Relaxed structures: Ta5Al

Hydrostatic pressure was applied to Ta5Al. The atoms and the lattice relaxed at each pressure.

Ta5Al (C2/m), relaxed in r2SCAN+SOC (our DFT code):
{"group": "C2/m", "cell": {"a": 10.341, "b": 3.482, "c": 6.189, "beta": 107.17}, "sites": [["Al", "2c", 0, 0, 0.5], ["Ta", "2a", 0, 0, 0], ["Ta", "4i", 0.1653, 0.5, 0.8292], ["Ta", "4i", 0.1654, 0.5, 0.3327]]}

Ta5Al (C2/m), relaxed in HISS (our DFT code):
{"group": "C2/m", "cell": {"a": 10.329, "b": 3.475, "c": 6.24, "beta": 107.73}, "sites": [["Al", "2c", 0, 0, 0.5], ["Ta", "2a", 0, 0, 0], ["Ta", "4i", 0.1645, 0.5, 0.3337], ["Ta", "4i", 0.1664, 0.5, 0.8294]]}

Ta5Al (C2/m), at 3 GPa, relaxed in r2SCAN (our DFT code):
{"group": "C2/m", "cell": {"a": 10.291, "b": 3.466, "c": 6.152, "beta": 107.02}, "sites": [["Al", "2c", 0, 0, 0.5], ["Ta", "2a", 0, 0, 0], ["Ta", "4i", 0.1649, 0.5, 0.8285], ["Ta", "4i", 0.1655, 0.5, 0.3327]]}

Ta5Al (C2/m), at 3 GPa, relaxed in PBEsol (our DFT code):
{"group": "C2/m", "cell": {"a": 10.265, "b": 3.443, "c": 6.083, "beta": 106.76}, "sites": [["Al", "2c", 0, 0, 0.5], ["Ta", "2a", 0, 0, 0], ["Ta", "4i", 0.1647, 0.5, 0.8284], ["Ta", "4i", 0.1655, 0.5, 0.3318]]}

Ta5Al (C2/m), at 3 GPa, relaxed in BEEF-vdW (VASP):
{"group": "C2/m", "cell": {"a": 10.362, "b": 3.48, "c": 6.176, "beta": 107.09}, "sites": [["Al", "2c", 0, 0, 0.5], ["Ta", "2a", 0, 0, 0], ["Ta", "4i", 0.1647, 0.5, 0.3331], ["Ta", "4i", 0.1653, 0.5, 0.8283]]}

Ta5Al (C2/m), at 3 GPa, relaxed in r2SCAN+SOC (our DFT code):
{"group": "C2/m", "cell": {"a": 10.292, "b": 3.463, "c": 6.154, "beta": 107.12}, "sites": [["Al", "2c", 0, 0, 0.5], ["Ta", "2a", 0, 0, 0], ["Ta", "4i", 0.165, 0.5, 0.8287], ["Ta", "4i", 0.1652, 0.5, 0.3329]]}

Ta5Al (C2/m), at 3 GPa, relaxed in HSE06 (our DFT code):
{"group": "C2/m", "cell": {"a": 10.297, "b": 3.463, "c": 6.181, "beta": 107.17}, "sites": [["Al", "2c", 0, 0, 0.5], ["Ta", "2a", 0, 0, 0], ["Ta", "4i", 0.165, 0.5, 0.3333], ["Ta", "4i", 0.1655, 0.5, 0.829]]}

Ta5Al (C2/m), at 3 GPa, relaxed in HISS (our DFT code):
{"group": "C2/m", "cell": {"a": 10.286, "b": 3.454, "c": 6.212, "beta": 107.69}, "sites": [["Al", "2c", 0, 0, 0.5], ["Ta", "2a", 0, 0, 0], ["Ta", "4i", 0.1642, 0.5, 0.3339], ["Ta", "4i", 0.1661, 0.5, 0.8291]]}

Ta5Al (C2/m), at 6 GPa, relaxed in r2SCAN (our DFT code):
{"group": "C2/m", "cell": {"a": 10.245, "b": 3.448, "c": 6.119, "beta": 106.96}, "sites": [["Al", "2c", 0, 0, 0.5], ["Ta", "2a", 0, 0, 0], ["Ta", "4i", 0.1646, 0.5, 0.828], ["Ta", "4i", 0.1653, 0.5, 0.333]]}

Ta5Al (C2/m), at 6 GPa, relaxed in PBEsol (our DFT code):
{"group": "C2/m", "cell": {"a": 10.217, "b": 3.426, "c": 6.053, "beta": 106.73}, "sites": [["Al", "2c", 0, 0, 0.5], ["Ta", "2a", 0, 0, 0], ["Ta", "4i", 0.1644, 0.5, 0.828], ["Ta", "4i", 0.1654, 0.5, 0.3321]]}

Ta5Al (C2/m), at 6 GPa, relaxed in BEEF-vdW (VASP):
{"group": "C2/m", "cell": {"a": 10.312, "b": 3.462, "c": 6.143, "beta": 107.05}, "sites": [["Al", "2c", 0, 0, 0.5], ["Ta", "2a", 0, 0, 0], ["Ta", "4i", 0.1646, 0.5, 0.3333], ["Ta", "4i", 0.1651, 0.5, 0.8279]]}

Ta5Al (C2/m), at 6 GPa, relaxed in r2SCAN+SOC (our DFT code):
{"group": "C2/m", "cell": {"a": 10.245, "b": 3.446, "c": 6.121, "beta": 107.07}, "sites": [["Al", "2c", 0, 0, 0.5], ["Ta", "2a", 0, 0, 0], ["Ta", "4i", 0.1648, 0.5, 0.8283], ["Ta", "4i", 0.1651, 0.5, 0.3331]]}

Ta5Al (C2/m), at 6 GPa, relaxed in HSE06 (our DFT code):
{"group": "C2/m", "cell": {"a": 10.251, "b": 3.444, "c": 6.149, "beta": 107.11}, "sites": [["Al", "2c", 0, 0, 0.5], ["Ta", "2a", 0, 0, 0], ["Ta", "4i", 0.1648, 0.5, 0.3335], ["Ta", "4i", 0.1652, 0.5, 0.8285]]}

Ta5Al (C2/m), at 6 GPa, relaxed in HISS (our DFT code):
{"group": "C2/m", "cell": {"a": 10.243, "b": 3.435, "c": 6.183, "beta": 107.65}, "sites": [["Al", "2c", 0, 0, 0.5], ["Ta", "2a", 0, 0, 0], ["Ta", "4i", 0.1641, 0.5, 0.3341], ["Ta", "4i", 0.1659, 0.5, 0.8287]]}

Ta5Al (C2/m), at 9 GPa, relaxed in r2SCAN (our DFT code):
{"group": "C2/m", "cell": {"a": 10.202, "b": 3.431, "c": 6.087, "beta": 106.9}, "sites": [["Al", "2c", 0, 0, 0.5], ["Ta", "2a", 0, 0, 0], ["Ta", "4i", 0.1644, 0.5, 0.8276], ["Ta", "4i", 0.1651, 0.5, 0.3331]]}

Ta5Al (C2/m), at 9 GPa, relaxed in PBEsol (our DFT code):
{"group": "C2/m", "cell": {"a": 10.171, "b": 3.41, "c": 6.024, "beta": 106.7}, "sites": [["Al", "2c", 0, 0, 0.5], ["Ta", "2a", 0, 0, 0], ["Ta", "4i", 0.1642, 0.5, 0.8276], ["Ta", "4i", 0.1653, 0.5, 0.3323]]}

Ta5Al (C2/m), at 9 GPa, relaxed in BEEF-vdW (VASP):
{"group": "C2/m", "cell": {"a": 10.266, "b": 3.445, "c": 6.112, "beta": 107.0}, "sites": [["Al", "2c", 0, 0, 0.5], ["Ta", "2a", 0, 0, 0], ["Ta", "4i", 0.1644, 0.5, 0.3335], ["Ta", "4i", 0.1648, 0.5, 0.8275]]}

Ta5Al (C2/m), at 9 GPa, relaxed in r2SCAN+SOC (our DFT code):
{"group": "C2/m", "cell": {"a": 10.2, "b": 3.43, "c": 6.089, "beta": 107.02}, "sites": [["Al", "2c", 0, 0, 0.5], ["Ta", "2a", 0, 0, 0], ["Ta", "4i", 0.1645, 0.5, 0.8279], ["Ta", "4i", 0.165, 0.5, 0.3333]]}

Ta5Al (C2/m), at 9 GPa, relaxed in HSE06 (our DFT code):
{"group": "C2/m", "cell": {"a": 10.21, "b": 3.426, "c": 6.118, "beta": 107.04}, "sites": [["Al", "2c", 0, 0, 0.5], ["Ta", "2a", 0, 0, 0], ["Ta", "4i", 0.1646, 0.5, 0.3337], ["Ta", "4i", 0.165, 0.5, 0.8281]]}

Ta5Al (C2/m), at 9 GPa, relaxed in HISS (our DFT code):
{"group": "C2/m", "cell": {"a": 10.201, "b": 3.419, "c": 6.154, "beta": 107.6}, "sites": [["Al", "2c", 0, 0, 0.5], ["Ta", "2a", 0, 0, 0], ["Ta", "4i", 0.164, 0.5, 0.3342], ["Ta", "4i", 0.1656, 0.5, 0.8283]]}
